Relaxed structures: SnC

In SnC, every Sn atom was replaced by Ti or Ta. Each began in the structure of SnC, and the atoms and the lattice relaxed within its symmetry.

TiC (P63mc), held on the lattice of SnC, relaxed in PBEsol (VASP):
{"group": "P6_3mc", "cell": {"a": 3.553, "c": 5.818}, "sites": [["C", "2b", "1/3", "2/3", 0.9936], ["Ti", "2b", "1/3", "2/3", 0.3814]]}
